In2Ga4As5Sb (P3m1)

The starting structure is that of GaAs (F-43m), with 1/6 of the As replaced by Sb and 1/3 of the Ga replaced by In in one ordered arrangement.

r2SCAN: meta-GGA DFT (VASP), gave the structure
PBEsol: plane-wave DFT (GPAW), relaxed for itself
PET-OMat-S: machine-learned potential, relaxed for itself

Computing times, on virtual CPUs of a shared server
Method | k-points | One run
r2SCAN (VASP) | 7×7×1 | not given
r2SCAN (GPAW) | 7×7×1 | 4.1 min on 4 CPUs
PBEsol (GPAW) | 7×7×1 | 1.9 min on 2 CPUs
r2SCAN+D3(BJ) (GPAW) | 7×7×1 | 3.6 min on 4 CPUs
PET-OMat-S | n/a | under 1 s on 1 CPU
One run is the wall time to compute the 12-atom cell from scratch, at fixed geometry with those k-points, plus any analysis of its bands, orbitals and charges, which differs between methods.

The crystal is trigonal (P3m1). Its primitive cell in extended XYZ format, in Å:
12
Lattice="4.1613 0 0 -2.0806 -3.6038 0 0 0 -20.5513" pbc="T T T"
Ga 0 0 -0.243
Ga 0 -2.403 -3.455
Ga 2.081 -1.201 -6.663
Ga 0 0 -9.881
As 0 0 -2.701
As 0 -2.403 -5.915
As 2.081 -1.201 -9.132
As 0 -2.403 -16.412
As 2.081 -1.201 -20.033
In 0 -2.403 -13.807
In 2.081 -1.201 -17.396
Sb 0 0 -12.533

Property | Method and value
Formation energy (eV/atom) | r2SCAN gives −0.338, PBEsol gives −0.198, PET-OMat-S gives −0.221
Bulk modulus (GPa) | PET-OMat-S gives 50

At 0 K, PET-OMat-S finds no imaginary vibration in a supercell of 48 atoms.